Relaxed structures: HgB4O7

One point defect at a time was put into HgB4O7: B vacancy (site 2 of 2); O vacancy (site 1 of 4); Hg vacancy. The perfect cell has 48 atoms. Its lattice was held, and the atoms relaxed.

A neutral B vacancy (site 2 of 2) in HgB4O7 (Pmn21), 48-atom cell, spin-polarized, relaxed in r2SCAN:
47
Lattice="0 -4.3911 -4.1928 0 4.3911 -4.1928 10.6765 0 0" pbc="T T T"
O 2.932 -0.701 -7.646
O 7.704 -0.616 -7.622
B 2.696 -0.76 -6.214
Hg 5.364 0.774 -6.245
B 9.357 1.439 -6.221
B 1.303 1.508 -6.19
O 1.477 -1.546 -6.075
B 7.997 -0.781 -6.136
O 9.177 -1.572 -5.906
O 0.004 0.978 -5.797
O 3.909 -1.173 -5.571
O 2.38 0.599 -5.627
O 6.77 -1.201 -5.538
O 8.295 0.581 -5.529
B 4.053 -1.396 -4.162
Hg 0.017 -0.92 -4.161
B 4.035 2.987 -4.157
B 6.649 -1.444 -4.118
B 2.627 0.732 -4.121
B 6.613 2.924 -4.123
Hg 0.169 3.704 -4.131
B 8.014 -3.655 -4.041
B 8.009 0.746 -4.023
O 4.114 -2.81 -3.868
O 3.797 1.547 -3.897
O 6.838 -2.849 -3.808
O 6.811 1.519 -3.792
O 5.347 -0.98 -3.663
O 5.328 3.364 -3.66
O 1.373 1.131 -3.57
O 2.938 -0.633 -3.505
O 9.233 1.175 -3.46
O 9.227 -3.221 -3.446
O 1.157 -3.004 -3.418
O 7.72 -0.617 -3.43
B 1.313 1.392 -2.12
B 9.392 1.419 -2.051
Hg 5.241 0.859 -1.964
B 7.997 -0.788 -1.923
B 2.683 -0.672 -1.925
O 9.189 -1.566 -1.712
O 1.542 -1.523 -1.619
O 0.014 0.99 -1.615
O 2.406 0.671 -1.534
O 3.933 -1.105 -1.379
O 6.777 -1.233 -1.345
O 8.299 0.572 -1.335

A neutral B vacancy (site 2 of 2) in HgB4O7 (Pmn21), 48-atom cell, spin-polarized, relaxed in PBEsol:
47
Lattice="0 -4.39 -4.1906 0 4.39 -4.1906 10.6883 0 0" pbc="T T T"
O 2.956 -0.673 -7.637
O 7.707 -0.629 -7.619
Hg 5.344 0.755 -6.273
B 2.694 -0.767 -6.233
B 9.367 1.427 -6.208
B 1.306 1.521 -6.176
O 1.444 -1.526 -6.083
B 7.997 -0.784 -6.134
O 9.168 -1.587 -5.89
O 0.008 0.968 -5.772
O 3.891 -1.217 -5.556
O 2.385 0.6 -5.632
O 6.755 -1.188 -5.537
O 8.3 0.574 -5.526
Hg 0.029 -0.933 -4.166
B 4.046 -1.418 -4.139
B 6.654 -1.449 -4.114
B 2.644 0.736 -4.134
B 6.62 2.912 -4.118
B 4.026 2.999 -4.143
Hg 0.266 3.801 -4.099
B 8.028 -3.677 -4.043
B 8.013 0.73 -4.021
O 3.828 1.536 -3.938
O 6.857 -2.855 -3.814
O 4.122 -2.827 -3.832
O 6.815 1.507 -3.777
O 5.349 -0.985 -3.653
O 1.382 1.146 -3.585
O 5.335 3.355 -3.648
O 2.937 -0.63 -3.494
O 9.241 1.16 -3.462
O 9.254 -3.262 -3.44
O 1.156 -2.905 -3.411
O 7.723 -0.629 -3.43
B 1.301 1.415 -2.137
B 9.389 1.406 -2.051
Hg 5.235 0.866 -1.975
B 8.008 -0.805 -1.925
B 2.69 -0.649 -1.932
O 9.203 -1.577 -1.723
O 1.557 -1.511 -1.578
O 2.4 0.699 -1.552
O 0.012 0.983 -1.628
O 3.946 -1.067 -1.377
O 6.783 -1.251 -1.345
O 8.311 0.554 -1.336

A neutral O vacancy (site 1 of 4) in HgB4O7 (Pmn21), 48-atom cell, spin-polarized, relaxed in r2SCAN:
47
Lattice="0 -4.3911 -4.1928 0 4.3911 -4.1928 10.6765 0 0" pbc="T T T"
O 2.985 -0.602 -7.659
O 7.691 -0.602 -7.659
B 1.8 1.545 -6.338
B 8.876 1.545 -6.338
B 2.705 -0.836 -6.182
B 7.972 -0.836 -6.182
Hg 5.338 0.808 -6.216
O 1.548 -1.583 -5.929
O 9.129 -1.583 -5.929
O 3.925 -1.209 -5.577
O 6.751 -1.209 -5.577
O 2.383 0.559 -5.552
O 8.294 0.559 -5.552
B 4.074 -1.44 -4.155
B 6.602 -1.44 -4.155
B 4.078 2.97 -4.151
B 6.598 2.97 -4.151
B 2.7 -3.65 -4.095
B 7.976 -3.65 -4.095
Hg 0 -0.884 -4.088
B 2.679 0.766 -4.019
B 7.998 0.766 -4.019
Hg 0 3.487 -4.004
O 3.875 -2.848 -3.855
O 6.802 -2.848 -3.855
O 3.858 1.557 -3.877
O 6.818 1.557 -3.877
O 5.338 -0.985 -3.7
O 5.338 3.381 -3.647
O 1.462 1.188 -3.475
O 9.214 1.188 -3.475
O 1.532 -3.137 -3.433
O 9.144 -3.137 -3.433
O 2.993 -0.583 -3.447
O 7.684 -0.583 -3.447
Hg 5.338 0.867 -2.069
B 1.269 1.439 -2.066
B 9.407 1.439 -2.066
B 2.751 -0.715 -1.95
B 7.925 -0.715 -1.95
O 1.637 -1.602 -1.682
O 9.039 -1.602 -1.682
O 0 1.016 -1.604
O 3.976 -1.134 -1.375
O 6.701 -1.134 -1.375
O 2.383 0.585 -1.352
O 8.293 0.585 -1.352

A neutral O vacancy (site 1 of 4) in HgB4O7 (Pmn21), 48-atom cell, spin-polarized, relaxed in PBEsol:
47
Lattice="0 -4.39 -4.1906 0 4.39 -4.1906 10.6883 0 0" pbc="T T T"
O 2.982 -0.601 -7.656
O 7.706 -0.601 -7.656
B 1.794 1.544 -6.334
B 8.895 1.544 -6.334
B 2.695 -0.833 -6.181
B 7.994 -0.833 -6.181
Hg 5.344 0.798 -6.208
O 1.515 -1.573 -5.945
O 9.173 -1.573 -5.945
O 3.912 -1.221 -5.575
O 6.776 -1.221 -5.575
O 2.371 0.553 -5.546
O 8.318 0.553 -5.546
B 4.073 -1.442 -4.15
B 6.616 -1.442 -4.15
B 2.695 -3.65 -4.088
B 7.993 -3.65 -4.088
Hg 0 -0.866 -4.09
B 4.082 2.974 -4.149
B 6.607 2.974 -4.149
B 2.675 0.764 -4.023
B 8.014 0.764 -4.023
Hg 0 3.482 -4
O 3.854 1.559 -3.882
O 6.835 1.559 -3.882
O 3.862 -2.845 -3.834
O 6.826 -2.845 -3.834
O 5.344 -0.989 -3.703
O 5.344 3.375 -3.636
O 1.444 1.183 -3.478
O 9.244 1.183 -3.478
O 1.506 -3.151 -3.431
O 9.182 -3.151 -3.431
O 2.992 -0.58 -3.445
O 7.697 -0.58 -3.445
Hg 5.344 0.864 -2.088
B 1.266 1.428 -2.058
B 9.422 1.428 -2.058
B 2.753 -0.706 -1.952
B 7.936 -0.706 -1.952
O 1.63 -1.596 -1.676
O 9.058 -1.596 -1.676
O 0 0.99 -1.585
O 3.981 -1.116 -1.375
O 6.707 -1.116 -1.375
O 2.378 0.596 -1.354
O 8.31 0.596 -1.354

A neutral Hg vacancy in HgB4O7 (Pmn21), 48-atom cell, spin-polarized, relaxed in r2SCAN:
47
Lattice="0 -4.3911 -4.1928 0 4.3911 -4.1928 10.6765 0 0" pbc="T T T"
O 2.996 -0.581 -7.644
O 7.681 -0.581 -7.644
B 2.691 -0.774 -6.169
B 7.986 -0.774 -6.169
Hg 5.338 0.789 -6.248
B 1.258 1.455 -6.242
B 9.418 1.455 -6.242
O 1.483 -1.575 -6.103
O 9.194 -1.575 -6.103
O 0 1.033 -5.781
O 3.884 -1.241 -5.559
O 6.793 -1.241 -5.559
O 2.352 0.533 -5.53
O 8.325 0.533 -5.53
B 4.061 2.972 -4.153
B 6.616 2.972 -4.153
Hg 0 3.616 -4.154
B 4.048 -1.437 -4.133
B 6.628 -1.437 -4.133
B 2.661 0.733 -4.08
B 8.016 0.733 -4.08
B 2.66 -3.614 -4.027
B 8.017 -3.614 -4.027
O 3.838 1.552 -3.881
O 6.839 1.552 -3.881
O 3.85 -2.828 -3.791
O 6.826 -2.828 -3.791
O 5.338 -0.967 -3.711
O 5.338 3.37 -3.65
O 1.445 -3.203 -3.454
O 9.231 -3.203 -3.454
O 1.467 1.271 -3.462
O 9.21 1.271 -3.462
O 2.949 -0.587 -3.44
O 7.728 -0.587 -3.44
Hg 5.338 0.819 -2.094
B 1.282 1.391 -2.021
B 9.394 1.391 -2.021
B 2.689 -0.766 -1.943
B 7.988 -0.766 -1.943
O 1.562 -1.579 -1.655
O 9.114 -1.579 -1.655
O 0 0.942 -1.616
O 3.947 -1.134 -1.372
O 6.73 -1.134 -1.372
O 2.377 0.608 -1.344
O 8.3 0.608 -1.344

A neutral Hg vacancy in HgB4O7 (Pmn21), 48-atom cell, spin-polarized, relaxed in PBEsol:
47
Lattice="0 -4.39 -4.1906 0 4.39 -4.1906 10.6883 0 0" pbc="T T T"
O 2.994 -0.587 -7.643
O 7.694 -0.587 -7.643
Hg 5.344 0.764 -6.258
B 2.684 -0.776 -6.161
B 8.004 -0.776 -6.161
B 1.271 1.445 -6.23
B 9.417 1.445 -6.23
O 1.487 -1.562 -6.057
O 9.201 -1.562 -6.057
O 0 1.011 -5.78
O 3.898 -1.224 -5.555
O 6.791 -1.224 -5.555
O 2.358 0.548 -5.533
O 8.331 0.548 -5.533
Hg 0 3.631 -4.163
B 4.05 -1.433 -4.127
B 6.638 -1.433 -4.127
B 2.651 0.733 -4.073
B 8.037 0.733 -4.073
B 4.061 2.967 -4.148
B 6.627 2.967 -4.148
B 2.662 -3.623 -4.034
B 8.026 -3.623 -4.034
O 3.844 1.547 -3.868
O 6.844 1.547 -3.868
O 3.852 -2.831 -3.793
O 6.836 -2.831 -3.793
O 5.344 -0.972 -3.695
O 5.344 3.367 -3.649
O 1.44 -3.205 -3.455
O 9.248 -3.205 -3.455
O 1.468 1.272 -3.469
O 9.22 1.272 -3.469
O 2.948 -0.593 -3.44
O 7.74 -0.593 -3.44
Hg 5.344 0.801 -2.103
B 1.29 1.414 -2.036
B 9.398 1.414 -2.036
B 2.687 -0.76 -1.944
B 8.002 -0.76 -1.944
O 1.549 -1.575 -1.658
O 9.139 -1.575 -1.658
O 0 0.947 -1.63
O 3.947 -1.141 -1.373
O 6.741 -1.141 -1.373
O 2.38 0.607 -1.347
O 8.309 0.607 -1.347
